Relaxed structures: HfTiCo2B6

In HfTiCo2B6, every Ti atom was replaced by V or Zr. Each began in the structure of HfTiCo2B6, and the atoms and the lattice relaxed within its symmetry.

HfVCo2B6 (C2/m), relaxed in PBEsol:
{"group": "C2/m", "cell": {"a": 17.575, "b": 3.134, "c": 6.036, "beta": 90.05}, "sites": [["B", "4i", 0.0251, 0.5, 0.1188], ["B", "4i", 0.0269, 0.5, 0.6334], ["B", "4i", 0.128, 0.5, 0.1186], ["B", "4i", 0.1281, 0.5, 0.6314], ["B", "4i", 0.1812, 0.5, 0.8756], ["B", "4i", 0.1824, 0.5, 0.3745], ["Co", "4i", 0.2047, 0, 0.119], ["Co", "4i", 0.205, 0, 0.6317], ["Hf", "4i", 0.0768, 0, 0.3735], ["V", "4i", 0.0763, 0, 0.8759]]}

HfZrCo2B6 (C2/m), relaxed in PBEsol:
{"group": "C2/m", "cell": {"a": 17.784, "b": 3.292, "c": 6.197, "beta": 90.0}, "sites": [["B", "4i", 0.0253, 0.5, 0.376], ["B", "4i", 0.0256, 0.5, 0.8739], ["B", "4i", 0.1321, 0.5, 0.8739], ["B", "4i", 0.1321, 0.5, 0.3761], ["B", "4i", 0.1827, 0.5, 0.6249], ["B", "4i", 0.183, 0.5, 0.125], ["Co", "4i", 0.206, 0, 0.8744], ["Co", "4i", 0.206, 0, 0.3756], ["Hf", "4i", 0.0778, 0, 0.6248], ["Zr", "4i", 0.0779, 0, 0.1251]]}

HfZrCo2B6 (C2/m), held on the lattice of HfTiCo2B6, relaxed in r2SCAN:
{"group": "C2/m", "cell": {"a": 17.597, "b": 3.218, "c": 6.103, "beta": 90.01}, "sites": [["B", "4i", 0.0252, 0.5, 0.6238], ["B", "4i", 0.0256, 0.5, 0.1263], ["B", "4i", 0.1323, 0.5, 0.1263], ["B", "4i", 0.1323, 0.5, 0.6238], ["B", "4i", 0.183, 0.5, 0.3751], ["B", "4i", 0.1833, 0.5, 0.875], ["Co", "4i", 0.2064, 0, 0.1257], ["Co", "4i", 0.2065, 0, 0.6244], ["Hf", "4i", 0.0779, 0, 0.3752], ["Zr", "4i", 0.078, 0, 0.8749]]}

HfZrCo2B6 (C2/m), held on the lattice of HfTiCo2B6, relaxed in PBEsol:
{"group": "C2/m", "cell": {"a": 17.568, "b": 3.191, "c": 6.085, "beta": 90.01}, "sites": [["B", "4i", 0.0253, 0.5, 0.624], ["B", "4i", 0.0256, 0.5, 0.1261], ["B", "4i", 0.1319, 0.5, 0.1262], ["B", "4i", 0.132, 0.5, 0.6239], ["B", "4i", 0.183, 0.5, 0.3751], ["B", "4i", 0.1832, 0.5, 0.875], ["Co", "4i", 0.2062, 0, 0.1256], ["Co", "4i", 0.2062, 0, 0.6245], ["Hf", "4i", 0.0777, 0, 0.3752], ["Zr", "4i", 0.0778, 0, 0.8749]]}
